Monoclinic Rh2As2TeSe from first principles

Rh2As2TeSe was built from RhAsTe (P213) by replacing 50% of the Te by Se in an ordered pattern.

How was it computed?
Our DFT code relaxed the cell in HSE06, with our DFT code's soft PAW datasets, plane waves to 420 eV, Gaussian smearing of 0.02 eV, and energies, forces and stresses corrected to twice the k-points along each axis by r2SCAN's change. A copy was also relaxed with r2SCAN (our DFT code) and r2SCAN+D3(BJ)+SOC (our DFT code).

Computing times, on virtual CPUs of a shared AMD EPYC server
Method | k-points | One run
HSE06 (our DFT code) | 3×3×3 | 92 s on 2 CPUs
r2SCAN (our DFT code) | 4×4×4 | 1.9 min on 1 CPU
r2SCAN+D3(BJ)+SOC (our DFT code) | 4×4×4 | 2.8 min on 2 CPUs
SCAN0 (VASP) | 3×3×3 | not given
One run is the wall time to compute the 12-atom cell from scratch, at fixed geometry with those k-points, plus any analysis of its bands, orbitals and charges, which differs between methods. Semilocal runs correct the energies, forces and stresses of HSE06 (our DFT code) and SCAN0 (VASP) for a coarse k-mesh, and a single run's time leaves them out.

The HSE06 k-mesh is coarse, which can put its gap about 0.05 eV off.

Where are the atoms?
Monoclinic, P21 (No. 4), with a = 6.051 Å, b = 6.054 Å, c = 6.055 Å, β = 90.8°
As 2a (0.383, 0.368, 0.864), 2a (0.124, 0.127, 0.376)
Rh 2a (0.006, 0.259, 0.738), 2a (0.491, 0.243, 0.247)
Se 2a (0.382, 0.633, 0.367)
Te 2a (0.879, 0.371, 0.128)

What does the calculation predict?
Method | Band gap (eV) | Formation energy (eV/atom) | Volume per atom (Å³) | Bulk modulus (GPa)
HSE06 | 1.02 | −0.740 | 18.48 | 142
r2SCAN | 0.62 | −0.589 | 18.86 | 134
r2SCAN+D3(BJ)+SOC | 0.61 | −0.607 | 18.58 | n/a

In HSE06 the gap is indirect. SCAN0 typically makes a semiconductor's gap 0.7 eV too wide. The hybrid SCAN0 in the program VASP disagrees on the band gap, giving 1.88 eV. BEEF-vdW typically makes a semiconductor's gap 0.9 eV too narrow. BEEF-vdW in the program VASP disagrees on the band gap, giving 0.34 eV.

What is known of its stability?
At 0 K, PBEsol in our DFT code finds no imaginary vibration at the zone centre. Its HSE06 energy of mixing from RhAsTe and RhAsSe in the P213 structure is +26 meV/atom.